Relaxed structures: C10H4Cl4N2O2

Hydrostatic pressure was applied to C10H4Cl4N2O2. The atoms and the lattice relaxed at each pressure.

C10H4Cl4N2O2 (C2/c), relaxed in r2SCAN+D3(BJ) (our DFT code) (doubtful: two programs disagree under rVV10):
{"group": "C2/c", "cell": {"a": 17.665, "b": 4.255, "c": 17.441, "beta": 116.36}, "sites": [["C", "8f", 0.0205, 0.1515, 0.9361], ["C", "8f", 0.0561, 0.1847, 0.5612], ["C", "8f", 0.0776, 0.0412, 0.5007], ["C", "8f", 0.1824, 0.3162, 0.5837], ["C", "8f", 0.2362, 0.0216, 0.3716], ["Cl", "8f", 0.0431, 0.3268, 0.8607], ["Cl", "8f", 0.1688, 0.2309, 0.275], ["H", "8f", 0.2043, 0.0166, 0.4124], ["H", "8f", 0.2437, 0.2126, 0.8513], ["N", "8f", 0.1588, 0.1306, 0.5182], ["O", "8f", 0.1234, 0.3611, 0.6137]]}

C10H4Cl4N2O2 (C2/c), relaxed in rVV10 (our DFT code) (doubtful: two programs disagree under rVV10):
{"group": "C2/c", "cell": {"a": 17.661, "b": 4.223, "c": 17.273, "beta": 115.95}, "sites": [["C", "8f", 0.0208, 0.1547, 0.9353], ["C", "8f", 0.0563, 0.1865, 0.5619], ["C", "8f", 0.0781, 0.0395, 0.5007], ["C", "8f", 0.1837, 0.3176, 0.5843], ["C", "8f", 0.2347, 0.0182, 0.3712], ["Cl", "8f", 0.0441, 0.3353, 0.8589], ["Cl", "8f", 0.1661, 0.2332, 0.2735], ["H", "8f", 0.203, 0.0122, 0.4132], ["H", "8f", 0.2417, 0.2185, 0.8496], ["N", "8f", 0.1598, 0.1282, 0.5181], ["O", "8f", 0.124, 0.3657, 0.6152]]}

C10H4Cl4N2O2 (C2/c), relaxed in LDA (SIESTA):
{"group": "C2/c", "cell": {"a": 17.452, "b": 3.936, "c": 16.892, "beta": 114.18}, "sites": [["C", "8f", 0.021, 0.1643, 0.9319], ["C", "8f", 0.0571, 0.1945, 0.5635], ["C", "8f", 0.0787, 0.039, 0.499], ["C", "8f", 0.1846, 0.3269, 0.5843], ["C", "8f", 0.2327, 0.0068, 0.3714], ["Cl", "8f", 0.0452, 0.3493, 0.8535], ["Cl", "8f", 0.1695, 0.2263, 0.2728], ["H", "8f", 0.1997, 0.0153, 0.4167], ["H", "8f", 0.239, 0.2609, 0.8513], ["N", "8f", 0.1604, 0.1296, 0.5152], ["O", "8f", 0.125, 0.3757, 0.6166]]}

C10H4Cl4N2O2 (C2/c), at 1.5 GPa, relaxed in r2SCAN+D3(BJ) (our DFT code):
{"group": "C2/c", "cell": {"a": 17.351, "b": 3.991, "c": 17.201, "beta": 116.05}, "sites": [["C", "8f", 0.0198, 0.1524, 0.4334], ["C", "8f", 0.0575, 0.19, 0.0628], ["C", "8f", 0.0784, 0.0461, 0.9998], ["C", "8f", 0.1853, 0.3335, 0.0845], ["C", "8f", 0.2322, 0.0056, 0.3705], ["Cl", "8f", 0.0414, 0.3303, 0.3553], ["Cl", "8f", 0.1647, 0.2094, 0.7718], ["H", "8f", 0.1997, 0.0069, 0.4118], ["H", "8f", 0.2401, 0.2562, 0.3509], ["N", "8f", 0.1606, 0.1428, 0.0168], ["O", "8f", 0.1261, 0.3744, 0.1163]]}

C10H4Cl4N2O2 (C2/c), at 1.5 GPa, relaxed in rVV10 (our DFT code):
{"group": "C2/c", "cell": {"a": 17.384, "b": 3.991, "c": 17.124, "beta": 115.81}, "sites": [["C", "8f", 0.0201, 0.1554, 0.9331], ["C", "8f", 0.0577, 0.1907, 0.5633], ["C", "8f", 0.0789, 0.0437, 0.5], ["C", "8f", 0.1865, 0.3325, 0.5851], ["C", "8f", 0.231, 0.006, 0.8701], ["Cl", "8f", 0.0424, 0.3385, 0.8544], ["Cl", "8f", 0.1621, 0.2132, 0.2706], ["H", "8f", 0.1986, 0.009, 0.9123], ["H", "8f", 0.2384, 0.2571, 0.8493], ["N", "8f", 0.1615, 0.1388, 0.517], ["O", "8f", 0.1266, 0.3768, 0.6174]]}

C10H4Cl4N2O2 (C2/c), at 1.5 GPa, relaxed in LDA (SIESTA):
{"group": "C2/c", "cell": {"a": 17.245, "b": 3.731, "c": 16.972, "beta": 114.8}, "sites": [["C", "8f", 0.0192, 0.162, 0.9299], ["C", "8f", 0.0592, 0.1968, 0.5646], ["C", "8f", 0.0791, 0.0442, 0.4983], ["C", "8f", 0.1879, 0.3395, 0.5848], ["C", "8f", 0.2278, 0.0118, 0.8706], ["Cl", "8f", 0.0413, 0.3458, 0.8496], ["Cl", "8f", 0.1642, 0.2058, 0.2699], ["H", "8f", 0.1945, 0.0065, 0.4154], ["H", "8f", 0.2337, 0.2969, 0.8525], ["N", "8f", 0.1616, 0.1411, 0.5141], ["O", "8f", 0.1289, 0.3831, 0.6184]]}

C10H4Cl4N2O2 (C2/c), at 3 GPa, relaxed in r2SCAN+D3(BJ) (our DFT code):
{"group": "C2/c", "cell": {"a": 17.154, "b": 3.845, "c": 17.034, "beta": 115.87}, "sites": [["C", "8f", 0.0194, 0.1525, 0.4318], ["C", "8f", 0.0583, 0.194, 0.0635], ["C", "8f", 0.0788, 0.0505, 0.999], ["C", "8f", 0.1867, 0.3472, 0.0846], ["C", "8f", 0.2304, 0.0272, 0.37], ["Cl", "8f", 0.0404, 0.3336, 0.3522], ["Cl", "8f", 0.1621, 0.1921, 0.7704], ["H", "8f", 0.1975, 0.031, 0.4117], ["H", "8f", 0.239, 0.2857, 0.3501], ["N", "8f", 0.1615, 0.1536, 0.0156], ["O", "8f", 0.1274, 0.3842, 0.1175]]}

C10H4Cl4N2O2 (C2/c), at 3 GPa, relaxed in rVV10 (our DFT code):
{"group": "C2/c", "cell": {"a": 17.196, "b": 3.872, "c": 16.912, "beta": 115.6}, "sites": [["C", "8f", 0.0202, 0.1556, 0.9318], ["C", "8f", 0.0579, 0.1959, 0.5638], ["C", "8f", 0.0793, 0.0494, 0.4992], ["C", "8f", 0.1871, 0.3494, 0.5849], ["C", "8f", 0.2304, 0.0315, 0.8698], ["Cl", "8f", 0.0421, 0.3425, 0.8518], ["Cl", "8f", 0.1603, 0.1923, 0.2695], ["H", "8f", 0.1978, 0.0402, 0.9125], ["H", "8f", 0.239, 0.2873, 0.848], ["N", "8f", 0.1622, 0.1521, 0.5157], ["O", "8f", 0.1269, 0.3891, 0.6183]]}

C10H4Cl4N2O2 (C2/c), at 3 GPa, relaxed in LDA (SIESTA):
{"group": "C2/c", "cell": {"a": 17.098, "b": 3.586, "c": 17.001, "beta": 114.7}, "sites": [["C", "8f", 0.0183, 0.1598, 0.4286], ["C", "8f", 0.0604, 0.1967, 0.0654], ["C", "8f", 0.0793, 0.0468, 0.9977], ["C", "8f", 0.19, 0.3434, 0.0851], ["C", "8f", 0.2246, 0.0166, 0.3701], ["Cl", "8f", 0.0395, 0.3431, 0.3472], ["Cl", "8f", 0.1627, 0.1974, 0.768], ["H", "8f", 0.1907, 0.0139, 0.9143], ["H", "8f", 0.2297, 0.3163, 0.3542], ["N", "8f", 0.1624, 0.1463, 0.0132], ["O", "8f", 0.1312, 0.3843, 0.1197]]}

C10H4Cl4N2O2 (C2/c), at 4.5 GPa, relaxed in r2SCAN+D3(BJ) (our DFT code):
{"group": "C2/c", "cell": {"a": 16.992, "b": 3.756, "c": 16.839, "beta": 115.53}, "sites": [["C", "8f", 0.0197, 0.1545, 0.931], ["C", "8f", 0.0584, 0.1979, 0.5638], ["C", "8f", 0.0794, 0.0531, 0.4985], ["C", "8f", 0.1873, 0.3583, 0.5844], ["C", "8f", 0.2299, 0.0448, 0.8697], ["Cl", "8f", 0.0406, 0.3409, 0.8504], ["Cl", "8f", 0.1609, 0.1786, 0.2696], ["H", "8f", 0.1967, 0.0549, 0.9119], ["H", "8f", 0.2397, 0.3062, 0.8488], ["N", "8f", 0.1624, 0.1611, 0.5148], ["O", "8f", 0.1276, 0.3931, 0.6182]]}

C10H4Cl4N2O2 (C2/c), at 4.5 GPa, relaxed in rVV10 (our DFT code):
{"group": "C2/c", "cell": {"a": 17.046, "b": 3.772, "c": 16.808, "beta": 115.37}, "sites": [["C", "8f", 0.0201, 0.1574, 0.9309], ["C", "8f", 0.0585, 0.1977, 0.5643], ["C", "8f", 0.0798, 0.0501, 0.4989], ["C", "8f", 0.1884, 0.3558, 0.5852], ["C", "8f", 0.2287, 0.0426, 0.8691], ["Cl", "8f", 0.0418, 0.3483, 0.8502], ["Cl", "8f", 0.1583, 0.1825, 0.268], ["H", "8f", 0.1957, 0.0524, 0.912], ["H", "8f", 0.2379, 0.3043, 0.8474], ["N", "8f", 0.1633, 0.156, 0.5152], ["O", "8f", 0.1279, 0.3945, 0.6191]]}

C10H4Cl4N2O2 (C2/c), at 4.5 GPa, relaxed in LDA (SIESTA) (doubtful: it relaxed to a cell whose proportions differ from the given one's by over 8%):
{"group": "C2/c", "cell": {"a": 16.966, "b": 3.461, "c": 17.121, "beta": 114.86}, "sites": [["C", "8f", 0.017, 0.1581, 0.9277], ["C", "8f", 0.0621, 0.1939, 0.5661], ["C", "8f", 0.0796, 0.0461, 0.4975], ["C", "8f", 0.193, 0.3384, 0.5858], ["C", "8f", 0.2197, 0.006, 0.8694], ["Cl", "8f", 0.0372, 0.3398, 0.8455], ["Cl", "8f", 0.1608, 0.1984, 0.2657], ["H", "8f", 0.1854, 0.0459, 0.4123], ["H", "8f", 0.2227, 0.3221, 0.8572], ["N", "8f", 0.1636, 0.1438, 0.513], ["O", "8f", 0.1345, 0.3791, 0.6209]]}

C10H4Cl4N2O2 (C2/c), at 6 GPa, relaxed in r2SCAN+D3(BJ) (our DFT code):
{"group": "C2/c", "cell": {"a": 16.864, "b": 3.67, "c": 16.743, "beta": 115.27}, "sites": [["C", "8f", 0.0195, 0.1546, 0.9301], ["C", "8f", 0.0588, 0.1996, 0.5642], ["C", "8f", 0.0796, 0.0553, 0.498], ["C", "8f", 0.1882, 0.3653, 0.5843], ["C", "8f", 0.2289, 0.0563, 0.8694], ["Cl", "8f", 0.0399, 0.3435, 0.8487], ["Cl", "8f", 0.16, 0.1695, 0.2688], ["H", "8f", 0.1952, 0.0689, 0.9116], ["H", "8f", 0.2393, 0.3225, 0.8484], ["N", "8f", 0.1629, 0.1672, 0.5138], ["O", "8f", 0.1284, 0.3977, 0.6188]]}

C10H4Cl4N2O2 (C2/c), at 6 GPa, relaxed in rVV10 (our DFT code):
{"group": "C2/c", "cell": {"a": 16.922, "b": 3.692, "c": 16.717, "beta": 115.14}, "sites": [["C", "8f", 0.0199, 0.1574, 0.9301], ["C", "8f", 0.0588, 0.1994, 0.5646], ["C", "8f", 0.0801, 0.0525, 0.4984], ["C", "8f", 0.1892, 0.3628, 0.585], ["C", "8f", 0.2279, 0.0543, 0.8689], ["Cl", "8f", 0.0411, 0.3514, 0.8486], ["Cl", "8f", 0.1578, 0.1736, 0.2675], ["H", "8f", 0.1944, 0.0665, 0.9118], ["H", "8f", 0.2377, 0.3203, 0.8471], ["N", "8f", 0.1638, 0.1619, 0.5143], ["O", "8f", 0.1286, 0.399, 0.6197]]}
